Relaxed structures from a DFT study of interstitial Na in WO3 (P21/c)

They can include metastable forms and reference structures, such as a clean host or a free molecule. Learned potentials proposed many of the starting structures, and made any amorphous part.

A periodic cell (NaO48W16, charge +1), relaxed in r2SCAN:
65
Lattice="0 -10.3897 0 10.5708 0 0.0118 5.0934 -5.1948 7.7434" pbc="T T T"
Na 3.88 -9.12 0.024
O 3.957 -6.817 0.026
O 3.948 -1.6 0.042
O 9.239 -6.809 0.071
O 9.243 -1.633 0.067
O 7.691 -10.61 1.687
O 2.421 -10.545 1.732
O 5.007 -10.167 1.749
O 10.277 -10.187 1.704
W 6.572 -9.204 1.713
W 11.69 -9.072 1.717
O 2.395 -5.399 1.667
O 7.665 -5.372 1.748
O 4.985 -4.975 1.68
O 10.28 -4.979 1.723
W 1.246 -4.01 1.657
W 6.422 -3.876 1.673
O 2.799 -8.004 2.15
O 5.448 -2.352 2.127
W 9.218 -11.831 2.214
W 3.798 -11.719 2.21
O 8.071 -8.014 2.194
O 5.468 -7.553 2.194
O 10.726 -7.553 2.151
W 3.934 -6.586 2.223
W 9.076 -6.489 2.195
O 2.777 -2.821 2.179
O 8.07 -2.829 2.195
O 10.77 -2.371 2.202
O 6.482 -9.42 3.839
O 11.776 -9.415 3.828
O 6.455 -4.226 3.815
O 11.771 -4.214 3.837
O 3.847 -11.409 3.936
O 9.141 -11.393 3.926
O 3.838 -6.166 3.925
O 9.127 -6.191 3.926
W 6.378 -8.988 5.547
O 4.836 -8.038 5.546
W 6.515 -3.893 5.535
W 11.692 -3.806 5.544
O 4.879 -13.257 5.627
O 10.122 -13.259 5.604
O 7.549 -12.795 5.561
O 12.823 -12.791 5.597
W 11.845 -9.092 5.557
O 10.169 -8.067 5.608
O 7.527 -7.586 5.564
O 12.836 -7.587 5.557
W 9.089 -11.562 6.048
O 10.624 -10.617 6.035
O 13.235 -10.234 6.014
W 9.179 -6.57 6.04
O 7.934 -5.034 6.011
W 14.47 -11.727 6.084
O 5.335 -10.623 6.051
O 7.935 -10.184 6.061
W 14.368 -6.395 6.102
O 5.321 -5.425 6.051
O 10.595 -5.425 6.053
O 13.196 -5.014 6.1
O 6.418 -13.989 7.713
O 11.61 -13.998 7.733
O 6.355 -8.788 7.688
O 11.674 -8.785 7.69

A periodic cell (NaO120W40, charge +1), relaxed in r2SCAN:
161
Lattice="5.0934 -10.3897 7.7434 -10.3788 -5.1948 -7.7494 5.4774 -10.3897 -7.7316" pbc="T T T"
W -3.633 -14.387 -13.819
O -3.686 -14.607 -11.662
O -1.007 -16.568 -11.559
O -6.279 -11.371 -11.563
W -3.722 -14.189 -9.956
O 0.019 -18.393 -9.904
O -2.585 -18.007 -9.925
W 1.538 -14.184 -9.946
O -5.263 -13.204 -9.911
O 0.012 -13.198 -9.917
O -2.577 -12.791 -9.94
W -1.054 -21.997 -9.394
O -2.248 -20.614 -9.428
W -1.051 -16.796 -9.399
O -4.812 -15.789 -9.43
O 0.461 -15.789 -9.417
O -2.223 -15.404 -9.444
W -6.351 -11.618 -9.402
W -1.062 -11.588 -9.395
O -4.827 -10.606 -9.411
O -7.51 -10.212 -9.441
O -2.226 -10.201 -9.44
O 1.529 -19.162 -7.784
O -3.753 -13.966 -7.789
O 1.521 -13.965 -7.793
O -3.765 -8.771 -7.79
O -1.127 -22.411 -7.688
O -1.13 -17.202 -7.69
O -6.423 -12.022 -7.696
O -1.138 -12.01 -7.691
O 4.148 -12.012 -7.678
O -6.417 -6.826 -7.692
O -0.069 -20.579 -6.071
W 1.44 -19.566 -6.079
O -0.073 -15.374 -6.065
O 5.207 -15.384 -6.059
W -3.822 -14.363 -6.08
W 1.459 -14.374 -6.085
O -5.359 -10.187 -6.074
O -0.067 -10.184 -6.066
W -3.841 -9.187 -6.084
W 1.45 -9.176 -6.074
O -7.948 -5.387 -6.054
O -5.352 -5.003 -6.076
O 2.615 -20.968 -6.029
O -2.67 -15.769 -6.035
O 2.609 -15.77 -6.037
O -2.666 -10.569 -6.036
O 2.622 -10.57 -6.018
O 5.222 -10.188 -6.046
O 0.392 -23.17 -5.557
O 0.375 -17.972 -5.569
O -4.911 -12.774 -5.569
O 0.372 -12.779 -5.574
O 5.652 -12.782 -5.571
O -4.916 -7.59 -5.569
O 0.374 -7.578 -5.575
O 2.981 -23.569 -5.54
W -1.134 -22.187 -5.523
O -2.302 -18.364 -5.538
O 2.971 -18.381 -5.54
W 4.13 -16.988 -5.531
W -1.142 -16.95 -5.529
O -2.313 -13.171 -5.543
O 2.969 -13.176 -5.543
W -6.442 -11.782 -5.53
W -1.148 -11.776 -5.529
W 4.127 -11.781 -5.527
O -7.606 -7.99 -5.545
O -2.321 -7.965 -5.547
O 2.979 -7.981 -5.535
W -6.449 -6.606 -5.531
W -1.159 -6.585 -5.518
O 1.377 -19.818 -3.919
O -3.889 -14.608 -3.914
O 1.386 -14.612 -3.924
O 6.661 -14.607 -3.906
O -3.894 -9.413 -3.924
O 1.382 -9.407 -3.917
O -3.882 -4.211 -3.927
O 4.094 -21.751 -3.818
O -1.188 -16.556 -3.82
O 4.089 -16.576 -3.821
O -6.483 -11.366 -3.823
O -1.184 -11.369 -3.82
O 4.099 -11.39 -3.807
O -1.197 -6.172 -3.813
W 1.328 -19.411 -2.211
W 6.678 -19.419 -2.202
O -0.189 -18.402 -2.175
O 5.116 -18.413 -2.155
O -2.779 -17.998 -2.191
O 2.497 -18.012 -2.203
O 7.798 -18 -2.193
W -3.927 -14.192 -2.209
W 1.351 -14.213 -2.217
W 6.65 -14.21 -2.196
O -5.462 -13.2 -2.172
O -0.167 -13.2 -2.159
O -2.769 -12.804 -2.195
O 2.524 -12.823 -2.175
W -3.925 -9.001 -2.218
W 1.333 -8.988 -2.212
O -0.185 -7.998 -2.173
O -2.776 -7.603 -2.2
O 2.507 -7.602 -2.195
W 1.363 -3.816 -2.193
O -0.175 -2.814 -2.161
O -2.779 -2.406 -2.19
O 5.099 -13.222 -2.105
O 5.558 -20.992 -1.666
O 8.158 -20.6 -1.694
W 4.037 -16.872 -1.687
W -1.256 -16.798 -1.653
O -5.02 -15.793 -1.671
O 0.265 -15.797 -1.671
O -2.423 -15.41 -1.693
O 2.862 -15.429 -1.702
W -1.245 -11.6 -1.662
W 4.039 -11.565 -1.692
O -5.028 -10.591 -1.678
O 0.275 -10.593 -1.673
O -2.419 -10.211 -1.712
O 2.876 -10.192 -1.714
W -1.264 -6.392 -1.655
O 0.265 -5.404 -1.673
O -2.421 -5.007 -1.698
O 5.514 -15.783 -1.646
O 1.334 -8.767 -0.054
O 6.628 -19.164 -0.038
O 3.951 -17.199 0.044
Na 3.912 -14.285 0.015
O -3.953 -13.966 -0.049
O 1.368 -13.97 -0.036
O 6.594 -13.969 -0.01
O -1.324 -12.005 0.045
O 3.964 -11.997 0.034
O 1.329 -3.584 -0.046
O -1.332 -6.817 0.051
O 7.727 -15.773 1.71
O 2.457 -15.727 1.694
O 5.038 -15.366 1.696
W 1.222 -14.358 1.688
W 6.599 -14.371 1.71
O 2.431 -10.567 1.698
O -0.256 -10.184 1.672
O 5.027 -10.171 1.689
W 1.262 -9.18 1.653
O 2.418 -5.382 1.708
W 1.247 -3.998 1.661
O 2.804 -13.163 2.153
O 0.179 -12.777 2.163
O 5.464 -12.772 2.171
W -1.368 -11.764 2.206
W 3.953 -11.75 2.223
O 2.779 -7.98 2.2
O 0.181 -7.586 2.17
O 6.498 -14.611 3.837
O 1.209 -9.424 3.82
O 3.894 -11.365 3.934
W 3.858 -11.618 6.088

A periodic cell (NaO48W16, charge +1), relaxed in HSE06:
65
Lattice="0 -10.3897 0 10.5708 0 0.0118 5.0934 -5.1948 7.7434" pbc="T T T"
Na 3.873 -9.131 0.009
O 3.943 -6.789 0.023
O 3.926 -1.554 0.028
O 9.214 -6.764 0.063
O 9.226 -1.57 0.063
O 5.044 -10.202 1.731
O 10.32 -10.224 1.737
W 6.568 -9.202 1.706
W 11.665 -9.047 1.718
O 2.449 -5.351 1.733
O 5.029 -5.012 1.707
O 10.327 -5.029 1.734
W 1.244 -4.013 1.656
W 6.396 -3.849 1.669
O 7.74 -10.562 1.753
O 2.454 -10.502 1.771
O 7.696 -5.325 1.798
O 2.757 -7.964 2.126
O 5.423 -7.604 2.137
O 10.683 -7.576 2.102
O 5.41 -2.368 2.068
O 10.723 -2.422 2.14
W 9.207 -11.832 2.213
W 3.767 -11.696 2.206
O 8.026 -7.967 2.172
W 3.923 -6.592 2.22
W 9.041 -6.466 2.197
O 2.733 -2.77 2.152
O 8.026 -2.786 2.161
O 6.449 -9.369 3.844
O 11.765 -9.359 3.832
O 6.446 -4.164 3.823
O 11.742 -4.165 3.845
O 3.869 -11.455 3.925
O 9.163 -11.458 3.923
O 3.863 -6.229 3.921
O 9.144 -6.235 3.922
W 6.391 -8.989 5.548
W 6.546 -3.915 5.54
W 11.706 -3.803 5.547
O 7.582 -12.832 5.599
O 12.866 -12.829 5.611
W 11.878 -9.119 5.559
O 4.885 -7.992 5.617
O 7.572 -7.63 5.585
O 12.878 -7.632 5.598
O 4.915 -13.233 5.678
O 10.164 -13.214 5.657
O 10.212 -8.041 5.66
O 5.296 -10.59 6.033
O 10.581 -10.575 6.018
O 13.206 -10.278 5.961
O 7.89 -10.233 6.008
W 9.206 -6.593 6.041
O 5.276 -5.38 6.026
O 10.547 -5.383 6.039
O 7.905 -5.06 5.982
O 13.147 -5.057 6.037
W 14.498 -11.754 6.088
W 9.091 -11.568 6.053
W 14.368 -6.396 6.104
O 6.423 -14.036 7.723
O 11.648 -14.037 7.736
O 6.384 -8.845 7.695
O 11.685 -8.841 7.696

A periodic cell (NaO48W16, net moment 1 μB), relaxed in HSE06:
65
Lattice="0 -10.3897 0 10.5708 0 0.0118 5.0934 -5.1948 7.7434" pbc="T T T"
O 3.917 -6.791 0.016
O 3.946 -1.585 0.014
Na 3.907 -9.126 0.072
O 9.247 -6.79 0.053
O 9.204 -1.576 0.052
O 2.482 -10.499 1.72
O 7.749 -10.515 1.75
O 5.084 -10.265 1.748
W 1.177 -9.085 1.692
W 6.598 -9.071 1.714
O 2.458 -5.313 1.735
O 7.739 -5.32 1.745
O 5.073 -5.086 1.741
W 1.282 -3.876 1.665
W 6.489 -3.893 1.66
O 10.359 -10.287 1.76
O 10.376 -5.064 1.765
O 2.683 -7.931 2.103
O 7.975 -7.909 2.147
O 5.323 -7.683 2.125
O 10.62 -7.673 2.137
O 2.68 -2.71 2.139
O 7.946 -2.737 2.148
O 5.331 -2.483 2.109
O 10.618 -2.485 2.14
W 3.89 -11.658 2.212
W 9.161 -11.738 2.212
W 3.876 -6.503 2.213
W 9.176 -6.421 2.199
O 6.456 -9.375 3.849
O 11.796 -9.409 3.843
O 6.485 -4.214 3.834
O 3.875 -11.431 3.938
O 9.128 -11.435 3.935
O 3.83 -6.22 3.929
O 9.149 -6.218 3.933
O 11.753 -4.162 3.858
W 6.385 -8.984 5.545
W 6.546 -3.929 5.542
O 4.917 -13.241 5.639
O 10.153 -13.216 5.644
O 7.57 -12.835 5.592
O 12.861 -12.826 5.622
W 11.873 -9.133 5.56
O 10.212 -8.051 5.622
O 4.874 -7.999 5.601
O 7.565 -7.627 5.58
O 12.864 -7.638 5.594
W 11.697 -3.797 5.553
W 9.077 -11.57 6.049
O 5.309 -10.598 6.045
O 10.579 -10.596 6.021
O 13.218 -10.279 5.992
O 7.89 -10.223 6.018
W 9.212 -6.596 6.032
O 5.275 -5.4 6.026
O 10.558 -5.392 6.047
O 7.919 -5.062 6.011
O 13.15 -5.049 6.045
W 14.507 -11.756 6.082
W 14.355 -6.398 6.098
O 6.396 -14.045 7.701
O 11.616 -14.02 7.722
O 11.66 -8.85 7.68
O 6.372 -8.808 7.687

A periodic cell (NaO48W16, charge +1), relaxed in DD-RSH-CAM:
65
Lattice="0 -10.3897 0 10.5708 0 0.0118 5.0934 -5.1948 7.7434" pbc="T T T"
Na 3.874 -9.124 0.013
O 3.944 -6.739 0.011
O 3.935 -1.483 0.021
O 9.223 -6.687 0.052
O 9.226 -1.497 0.055
W 6.568 -9.203 1.707
W 11.669 -9.06 1.721
W 1.25 -4.015 1.661
W 6.401 -3.862 1.673
O 2.499 -10.455 1.821
O 7.776 -10.512 1.806
O 10.367 -10.265 1.783
O 5.081 -10.234 1.766
O 2.495 -5.302 1.782
O 5.078 -5.055 1.755
O 10.38 -5.072 1.786
O 7.75 -5.27 1.85
O 5.369 -2.41 2.024
O 2.717 -7.92 2.078
O 7.985 -7.914 2.112
O 5.38 -7.641 2.089
O 10.641 -7.622 2.055
O 2.693 -2.719 2.096
O 7.985 -2.734 2.11
O 10.675 -2.462 2.094
W 9.202 -11.832 2.209
W 3.773 -11.696 2.2
W 3.917 -6.595 2.216
W 9.048 -6.467 2.196
O 6.447 -9.296 3.849
O 11.756 -9.291 3.843
O 6.444 -4.105 3.836
O 3.876 -11.519 3.912
O 9.165 -11.525 3.915
O 3.866 -6.302 3.913
O 9.146 -6.304 3.915
O 11.745 -4.095 3.851
W 6.539 -3.916 5.546
W 11.71 -3.801 5.548
W 11.868 -9.12 5.563
W 6.397 -8.987 5.551
O 7.613 -7.675 5.639
O 4.956 -13.19 5.726
O 10.204 -13.18 5.694
O 7.618 -12.879 5.652
O 12.905 -12.877 5.661
O 4.932 -7.954 5.663
O 10.255 -7.996 5.712
O 12.921 -7.687 5.656
O 13.151 -10.333 5.909
O 7.866 -5.099 5.948
W 9.084 -11.571 6.047
O 5.246 -10.546 5.98
O 10.529 -10.535 5.974
O 7.847 -10.284 5.96
W 9.203 -6.579 6.041
O 5.232 -5.342 5.979
O 10.506 -5.345 5.99
O 13.107 -5.107 5.981
W 14.493 -11.74 6.085
W 14.363 -6.394 6.098
O 6.421 -14.103 7.734
O 11.645 -14.104 7.74
O 6.38 -8.918 7.703
O 11.681 -8.913 7.708

A periodic cell (NaO48W16, net moment 1 μB), relaxed in DD-RSH-CAM:
65
Lattice="0 -10.3897 0 10.5708 0 0.0118 5.0934 -5.1948 7.7434" pbc="T T T"
O 9.258 -6.71 0.043
O 3.958 -1.511 0.007
O 9.216 -1.492 0.045
Na 3.909 -9.117 0.089
W 1.178 -9.087 1.696
W 6.592 -9.07 1.713
W 1.278 -3.875 1.668
W 6.491 -3.896 1.665
O 2.529 -10.452 1.772
O 7.792 -10.465 1.809
O 5.127 -10.311 1.79
O 10.413 -10.337 1.822
O 2.507 -5.265 1.788
O 7.791 -5.269 1.804
O 5.127 -5.138 1.8
O 10.431 -5.118 1.826
O 2.64 -7.882 2.04
O 7.926 -7.86 2.082
O 5.271 -7.733 2.067
O 10.57 -7.726 2.084
O 2.634 -2.661 2.078
O 7.903 -2.685 2.081
O 5.281 -2.534 2.059
O 10.568 -2.534 2.084
W 3.893 -11.662 2.208
W 9.16 -11.735 2.207
W 3.875 -6.501 2.209
W 9.179 -6.425 2.199
O 6.491 -4.138 3.844
O 3.876 -11.505 3.927
O 9.125 -11.516 3.928
O 6.453 -9.293 3.854
O 11.797 -9.324 3.852
O 3.829 -6.299 3.922
O 9.147 -6.296 3.926
O 11.754 -4.084 3.863
W 6.544 -3.924 5.548
W 11.868 -9.128 5.565
W 6.392 -8.979 5.551
O 7.603 -7.667 5.641
W 11.702 -3.793 5.557
O 4.955 -13.201 5.686
O 10.193 -13.18 5.688
O 7.608 -12.88 5.657
O 12.9 -12.874 5.68
O 4.917 -7.961 5.65
O 10.251 -8.007 5.673
O 12.908 -7.689 5.662
O 13.163 -10.334 5.939
W 9.076 -11.568 6.041
O 5.26 -10.555 5.987
O 10.529 -10.55 5.967
O 7.844 -10.273 5.963
W 9.211 -6.581 6.032
O 5.234 -5.357 5.973
O 10.514 -5.35 5.995
O 7.879 -5.1 5.974
O 13.108 -5.1 5.985
W 14.505 -11.743 6.078
W 14.358 -6.392 6.09
O 6.39 -14.122 7.711
O 11.613 -14.096 7.726
O 9.022 -11.923 7.747
O 6.367 -8.888 7.694
O 11.655 -8.932 7.69
